Computed properties of In3B5N8 (P3m1)

In3B5N8 was modelled from Al3B5N8 (P3m1; itself made from BN by substitution) by replacing Al by In.

Method
We optimised the atoms and lattice with plane-wave PBE+D3(BJ), keeping the symmetry.

Computing times, on virtual CPUs of a shared Intel Xeon (Granite Rapids) server
Method | k-points | One run
PBE+D3(BJ) | 12×12×1 | 51 s on 1 CPU
r2SCAN+SOC | 12×12×1 | 16 min on 1 CPU
One run is the wall time to compute the 16-atom cell from scratch, at fixed geometry with those k-points, plus any analysis of its bands, orbitals and charges, which differs between methods.

An atom moved by 0.8 Å as the cell relaxed, so its bonds may not be those that it was built with. A machine-learned potential finds that this structure, once disturbed, distorts and gains at least 665 meV per atom. The density of states is a broadened average over interpolated bands, and can be 20% or more from the value at the Fermi level itself.

Structure
Trigonal, P3m1 (No. 156), with a = 2.649 Å, c = 30.146 Å
B 1a (0, 0, 0.0459), 1a (0, 0, 0.4367), 1a (0, 0, 0.3256), 1a (0, 0, 0.5474), 1a (0, 0, 0.9373)
N 1c (2/3, 1/3, 0.0466), 1b (1/3, 2/3, 0.2233), 1c (2/3, 1/3, 0.3262), 1b (1/3, 2/3, 0.4372), 1c (2/3, 1/3, 0.5478), 1b (1/3, 2/3, 0.7300), 1c (2/3, 1/3, 0.8381), 1b (1/3, 2/3, 0.9381)
In 1a (0, 0, 0.1670), 1a (0, 0, 0.6680), 1a (0, 0, 0.7849)

Properties
Property | PBE+D3(BJ)
Formation energy (eV/atom) | 0.192
Volume per atom (Å³) | 11.45
Density of states within 0.4 eV of E_F (states/eV per atom) | 0.26

It has no band gap in PBE+D3(BJ), and the states at the Fermi level are mainly N p.

Stability
In PBE+D3(BJ) it is unstable against its elements.